Relaxed structures: FePd3

In FePd3, one Fe atom in 8 was replaced by Sc, Zr or Rh. All runs used one cell of 32 atoms, in which the atoms and the lattice relaxed.

Sc substituting for Fe in FePd3 (Pm-3m), 1 in 8, spin-polarized, relaxed in PBEsol:
{"group": "Pm-3m", "cell": {"a": 7.683}, "sites": [["Fe", "1b", 0.5, 0.5, 0.5], ["Fe", "3c", 0, 0.5, 0.5], ["Fe", "3d", 0, 0, 0.5], ["Pd", "12i", 0, 0.2536, 0.2536], ["Pd", "12j", 0.2509, 0.2509, 0.5], ["Sc", "1a", 0, 0, 0]]}

Sc substituting for Fe in FePd3 (Pm-3m), 1 in 8, spin-polarized, relaxed in r2SCAN:
{"group": "Pm-3m", "cell": {"a": 7.751}, "sites": [["Fe", "1b", 0.5, 0.5, 0.5], ["Fe", "3c", 0, 0.5, 0.5], ["Fe", "3d", 0, 0, 0.5], ["Pd", "12i", 0, 0.2535, 0.2535], ["Pd", "12j", 0.2509, 0.2509, 0.5], ["Sc", "1a", 0, 0, 0]]}

Zr substituting for Fe in FePd3 (Pm-3m), 1 in 8, spin-polarized, relaxed in PBEsol:
{"group": "Pm-3m", "cell": {"a": 7.696}, "sites": [["Fe", "1b", 0.5, 0.5, 0.5], ["Fe", "3c", 0, 0.5, 0.5], ["Fe", "3d", 0, 0, 0.5], ["Pd", "12i", 0, 0.2537, 0.2537], ["Pd", "12j", 0.251, 0.251, 0.5], ["Zr", "1a", 0, 0, 0]]}

Zr substituting for Fe in FePd3 (Pm-3m), 1 in 8, spin-polarized, relaxed in r2SCAN:
{"group": "Pm-3m", "cell": {"a": 7.762}, "sites": [["Fe", "1b", 0.5, 0.5, 0.5], ["Fe", "3c", 0, 0.5, 0.5], ["Fe", "3d", 0, 0, 0.5], ["Pd", "12i", 0, 0.2536, 0.2536], ["Pd", "12j", 0.2509, 0.2509, 0.5], ["Zr", "1a", 0, 0, 0]]}

Rh substituting for Fe in FePd3 (Pm-3m), 1 in 8, spin-polarized, relaxed in PBEsol:
{"group": "Pm-3m", "cell": {"a": 7.662}, "sites": [["Fe", "1b", 0.5, 0.5, 0.5], ["Fe", "3c", 0, 0.5, 0.5], ["Fe", "3d", 0, 0, 0.5], ["Pd", "12i", 0, 0.2518, 0.2518], ["Pd", "12j", 0.2505, 0.2505, 0.5], ["Rh", "1a", 0, 0, 0]]}

Rh substituting for Fe in FePd3 (Pm-3m), 1 in 8, spin-polarized, relaxed in r2SCAN:
{"group": "Pm-3m", "cell": {"a": 7.728}, "sites": [["Fe", "1b", 0.5, 0.5, 0.5], ["Fe", "3c", 0, 0.5, 0.5], ["Fe", "3d", 0, 0, 0.5], ["Pd", "12i", 0, 0.252, 0.252], ["Pd", "12j", 0.2507, 0.2507, 0.5], ["Rh", "1a", 0, 0, 0]]}
